Relaxed structures: Mg2CdZn2O5

The amount of Y in Mg2CdZn2O5 was varied, by putting it in place of one Mg atom (site 2 of 2) in cells of 30 and 20 atoms. In each cell the atoms and the lattice relaxed.

Mg2CdZn2O5 (Cm), relaxed in LDA (CP2K):
{"group": "Cm", "cell": {"a": 10.828, "b": 3.27, "c": 8.053, "beta": 119.98}, "sites": [["Cd", "2a", 0.4987, 0.5, 0.997], ["Mg", "2a", 0.3081, 0.5, 0.2036], ["Mg", "2a", 0.3967, 0, 0.5875], ["O", "2a", 0.1203, 0.5, 0.1841], ["O", "2a", 0.2031, 0, 0.557], ["O", "2a", 0.2798, 0.5, 0.9423], ["O", "2a", 0.404, 0, 0.3467], ["O", "2a", 0.4924, 0.5, 0.7246], ["Zn", "2a", 0.1042, 0.5, 0.4145], ["Zn", "2a", 0.1928, 0, 0.7926]]}

Y substituting for Mg (site 2 of 2) in Mg2CdZn2O5 (Cm), 16.7% Y, relaxed in r2SCAN (VASP):
30
Lattice="5.4954 -5.0173 -0.0395 5.4954 5.0173 -0.0395 -4.0474 0 7.1459" pbc="T T T"
Cd 0.075 0.043 0.04
Cd 5.57 1.63 0.001
Cd 5.37 -1.672 0.066
O 7.763 1.677 0.321
O 2.268 -0.004 0.36
O 7.6 -1.672 0.477
Zn 2.528 -1.672 1.47
Zn 8.036 0.043 1.455
Zn 2.541 1.63 1.494
O 4.473 1.699 1.923
O -1.022 -0.027 1.963
O 4.434 -1.672 2.07
Mg 4.955 -3.397 2.85
Mg 4.955 0.052 2.85
Mg 4.969 3.345 2.875
O 6.923 -0.002 3.099
O 1.427 1.674 3.139
O 1.459 -1.672 3.153
Zn 1.91 -3.372 4.14
Zn 1.91 0.027 4.14
Zn 2.006 3.345 4.099
O 3.892 -3.481 4.557
O 3.892 0.136 4.557
O 3.929 3.345 4.576
Y 4.347 -1.672 5.635
Mg 4.416 1.747 5.611
Mg -1.08 -0.075 5.65
O 0.876 -3.336 5.812
O 0.876 -0.009 5.812
O 0.971 3.345 5.812

Y substituting for Mg (site 2 of 2) in Mg2CdZn2O5 (Cm), 16.7% Y, relaxed in PBEsol (VASP):
30
Lattice="5.4902 -5.0193 -0.0423 5.4902 5.0193 -0.0423 -4.0472 0 7.1334" pbc="T T T"
Cd 0.068 0.043 0.036
Cd 5.558 1.63 -0.006
Cd 5.373 -1.673 0.05
O 7.738 1.675 0.325
O 2.248 -0.002 0.367
O 7.587 -1.673 0.477
Zn 2.523 -1.673 1.46
Zn 8.027 0.042 1.451
Zn 2.536 1.631 1.493
O -1.023 -0.024 1.948
O 4.467 1.697 1.905
O 4.432 -1.673 2.035
Mg 4.952 -3.392 2.835
Mg 4.952 0.046 2.835
Mg 4.965 3.346 2.859
O 1.464 -1.673 3.147
O 6.924 -0.001 3.098
O 1.434 1.675 3.14
Zn 1.911 -3.367 4.131
Zn 1.911 0.021 4.131
Zn 2.004 3.346 4.096
O 3.889 -3.465 4.549
O 3.889 0.119 4.549
O 3.922 3.346 4.563
Y 4.342 -1.673 5.633
Mg -1.088 -0.07 5.644
Mg 4.402 1.743 5.602
O 0.876 -3.338 5.803
O 0.876 -0.008 5.803
O 0.964 3.346 5.806

Y substituting for Mg (site 2 of 2) in Mg2CdZn2O5 (Cm), 16.7% Y, relaxed in LDA (CP2K):
30
Lattice="5.4432 -4.9851 -0.0454 5.4432 4.9851 -0.0454 -4.0171 0 7.087" pbc="T T T"
Cd 5.33 -1.662 0.037
Cd 0.058 0.042 0.031
Cd 5.501 1.62 -0.014
O 7.662 1.663 0.335
O 2.219 -0.001 0.381
O 7.524 -1.662 0.486
Zn 2.497 -1.662 1.446
Zn 7.953 0.043 1.438
Zn 2.51 1.619 1.483
O -1.02 -0.022 1.927
O 4.424 1.684 1.881
O 4.388 -1.662 1.995
Mg 4.91 -3.364 2.81
Mg 4.91 0.04 2.81
Mg 4.925 3.323 2.836
O 1.467 -1.662 3.127
O 6.88 0 3.078
O 1.437 1.661 3.124
Zn 1.899 -3.34 4.098
Zn 1.899 0.017 4.098
Zn 1.984 3.323 4.064
O 3.851 -3.43 4.519
O 3.851 0.106 4.519
O 3.88 3.323 4.53
Y 4.295 -1.662 5.608
Mg -1.091 -0.065 5.613
Mg 4.353 1.727 5.567
O 0.873 -3.314 5.754
O 0.873 -0.009 5.754
O 0.949 3.323 5.754

Y substituting for Mg (site 2 of 2) in Mg2CdZn2O5 (Cm), 25% Y, relaxed in r2SCAN (VASP):
20
Lattice="-5.5013 -1.685 0.0349 0.0011 -6.7438 -0.0063 1.454 1.6923 7.1698" pbc="T T T"
Cd -0.058 -6.679 0.121
Cd -5.434 -5.101 0.055
O -3.227 -5.069 0.382
O -3.329 -1.675 0.572
Zn -2.954 -3.431 1.523
Zn -2.957 -6.687 1.565
O -1.024 -3.377 1.964
O -1.046 0.015 2.125
Mg -0.52 -5.007 2.912
Mg -0.542 -1.726 2.88
O -4.045 -6.732 3.234
O -4.071 -3.386 3.181
Zn -3.556 -1.721 4.144
Zn -3.589 -5.028 4.213
O -1.6 -4.955 4.618
O -1.589 -1.789 4.603
Mg -1.08 -3.37 5.689
Y -1.137 -0.002 5.723
O 0.87 -3.37 5.841
O 0.994 0.03 5.867

Y substituting for Mg (site 2 of 2) in Mg2CdZn2O5 (Cm), 25% Y, relaxed in PBEsol (VASP):
20
Lattice="-5.4932 -1.6856 0.0372 0.0001 -6.7429 -0.0055 1.4493 1.6916 7.1532" pbc="T T T"
Cd -0.057 -6.682 0.11
Cd -5.434 -5.103 0.057
O -3.242 -5.066 0.394
O -3.338 -1.677 0.571
Zn -2.957 -3.427 1.523
Zn -2.958 -6.688 1.556
O -1.025 -3.376 1.95
O -1.044 0.012 2.093
Mg -0.519 -5.012 2.898
Mg -0.538 -1.724 2.869
O -4.033 -6.731 3.231
O -4.056 -3.383 3.187
Zn -3.548 -1.713 4.141
Zn -3.578 -5.029 4.208
O -1.594 -4.968 4.613
O -1.586 -1.778 4.6
Mg -1.086 -3.371 5.685
Y -1.134 -0.003 5.72
O 0.873 -3.372 5.835
O 0.988 0.028 5.861

Y substituting for Mg (site 2 of 2) in Mg2CdZn2O5 (Cm), 25% Y, relaxed in LDA (CP2K):
20
Lattice="-5.4458 -1.6732 0.0403 0.0006 -6.6949 -0.0065 1.4319 1.6805 7.1018" pbc="T T T"
Cd -0.059 -6.637 0.098
Cd -5.397 -5.066 0.054
O -3.224 -5.028 0.413
O -3.31 -1.664 0.581
Zn -2.935 -6.64 1.545
Zn -2.938 -3.4 1.515
O -1.025 -3.352 1.927
O -1.039 0.015 2.061
Mg -0.535 -1.708 2.847
Mg -0.51 -4.976 2.878
O -3.979 -6.681 3.213
O -4.006 -3.357 3.172
Zn -3.519 -1.698 4.114
Zn -3.539 -4.993 4.175
O -1.583 -4.939 4.585
O -1.58 -1.76 4.572
Mg -1.082 -3.348 5.657
Y -1.139 -0.005 5.691
O 0.876 -3.348 5.784
O 0.967 0.026 5.804
